Relaxed structures: TiAu4

In TiAu4, one Ti atom in 6 was replaced by Pb or Bi. All runs used one cell of 30 atoms, in which the atoms and the lattice relaxed.

Pb substituting for Ti in TiAu4 (C2/m), 1 in 6, relaxed in r2SCAN:
{"group": "C2/m", "cell": {"a": 9.271, "b": 12.115, "c": 9.295, "beta": 90.37}, "sites": [["Au", "4i", 0.0958, 0, 0.6843], ["Au", "4i", 0.1025, 0.5, 0.2035], ["Au", "4i", 0.1857, 0.5, 0.9093], ["Au", "4i", 0.2016, 0, 0.3946], ["Au", "8j", 0.0928, 0.3357, 0.6996], ["Au", "8j", 0.0934, 0.1709, 0.2085], ["Au", "8j", 0.1996, 0.3355, 0.4121], ["Au", "8j", 0.2063, 0.1728, 0.8996], ["Pb", "2a", 0, 0, 0], ["Ti", "2d", 0, 0.5, 0.5], ["Ti", "4g", 0, 0.3329, 0], ["Ti", "4h", 0, 0.1671, 0.5]]}

Pb substituting for Ti in TiAu4 (C2/m), 1 in 6, relaxed in PBEsol:
{"group": "C2/m", "cell": {"a": 9.18, "b": 12.03, "c": 9.198, "beta": 90.24}, "sites": [["Au", "4i", 0.0964, 0, 0.686], ["Au", "4i", 0.1019, 0.5, 0.203], ["Au", "4i", 0.1872, 0.5, 0.9077], ["Au", "4i", 0.2016, 0, 0.3955], ["Au", "8j", 0.0932, 0.3351, 0.6996], ["Au", "8j", 0.0946, 0.1705, 0.208], ["Au", "8j", 0.1999, 0.3353, 0.4108], ["Au", "8j", 0.206, 0.1721, 0.8997], ["Pb", "2a", 0, 0, 0], ["Ti", "2d", 0, 0.5, 0.5], ["Ti", "4g", 0, 0.3331, 0], ["Ti", "4h", 0, 0.1669, 0.5]]}

Bi substituting for Ti in TiAu4 (C2/m), 1 in 6, relaxed in r2SCAN:
{"group": "C2/m", "cell": {"a": 9.323, "b": 12.023, "c": 9.328, "beta": 90.31}, "sites": [["Au", "4i", 0.0948, 0, 0.6852], ["Au", "4i", 0.1006, 0.5, 0.2033], ["Au", "4i", 0.1859, 0.5, 0.9096], ["Au", "4i", 0.2011, 0, 0.3969], ["Au", "8j", 0.0932, 0.3358, 0.699], ["Au", "8j", 0.0937, 0.1713, 0.2087], ["Au", "8j", 0.1992, 0.3353, 0.4115], ["Au", "8j", 0.2067, 0.1725, 0.8995], ["Bi", "2a", 0, 0, 0], ["Ti", "2d", 0, 0.5, 0.5], ["Ti", "4g", 0, 0.3327, 0], ["Ti", "4h", 0, 0.1672, 0.5]]}

Bi substituting for Ti in TiAu4 (C2/m), 1 in 6, relaxed in PBEsol:
{"group": "C2/m", "cell": {"a": 9.215, "b": 11.978, "c": 9.221, "beta": 90.23}, "sites": [["Au", "4i", 0.0957, 0, 0.6866], ["Au", "4i", 0.1006, 0.5, 0.203], ["Au", "4i", 0.1871, 0.5, 0.9079], ["Au", "4i", 0.2014, 0, 0.3971], ["Au", "8j", 0.0934, 0.3353, 0.6992], ["Au", "8j", 0.0949, 0.1709, 0.2085], ["Au", "8j", 0.1997, 0.3351, 0.4106], ["Au", "8j", 0.2065, 0.172, 0.8995], ["Bi", "2a", 0, 0, 0], ["Ti", "2d", 0, 0.5, 0.5], ["Ti", "4g", 0, 0.3326, 0], ["Ti", "4h", 0, 0.167, 0.5]]}
